Relaxed structures: NiPS

In NiPS, one S atom in 8 was replaced by Se or Br. All runs used one cell of 24 atoms, in which the atoms and the lattice relaxed.

NiPS (P213), relaxed in PBE (VASP):
{"group": "P2_13", "cell": {"a": 5.551}, "sites": [["Ni", "4a", 0.0051, 0.0051, 0.0051], ["P", "4a", 0.1121, 0.8879, 0.3879], ["S", "4a", 0.1115, 0.6115, 0.8885]]}

Se substituting for S in NiPS (P213), 1 in 8, relaxed in PBE (VASP):
{"group": "R3", "cell": {"a": 7.885, "c": 19.308}, "sites": [["Ni", "3a", 0, 0, 0.003], ["Ni", "3a", 0, 0, 0.5026], ["Ni", "9b", 0.0029, 0.4961, 0.9994], ["Ni", "9b", 0.0104, 0.4993, 0.4984], ["P", "3a", 0, 0, 0.3115], ["P", "3a", 0, 0, 0.8044], ["P", "9b", 0.0175, 0.2595, 0.0645], ["P", "9b", 0.0187, 0.2592, 0.5647], ["S", "3a", 0, 0, 0.6933], ["S", "9b", 0.0921, 0.6846, 0.1021], ["S", "9b", 0.0923, 0.6844, 0.6019], ["Se", "3a", 0, 0, 0.1921]]}

Br substituting for S in NiPS (P213), 1 in 8, relaxed in PBE (VASP):
{"group": "R3", "cell": {"a": 7.929, "c": 19.325}, "sites": [["Br", "3a", 0, 0, 0.1943], ["Ni", "3a", 0, 0, 0.0029], ["Ni", "3a", 0, 0, 0.5027], ["Ni", "9b", 0.003, 0.4955, 0.9992], ["Ni", "9b", 0.0173, 0.5015, 0.4974], ["P", "3a", 0, 0, 0.3183], ["P", "3a", 0, 0, 0.8034], ["P", "9b", 0.0169, 0.2597, 0.0639], ["P", "9b", 0.0218, 0.2597, 0.5645], ["S", "3a", 0, 0, 0.6926], ["S", "9b", 0.0919, 0.6837, 0.6016], ["S", "9b", 0.0937, 0.6869, 0.1019]]}
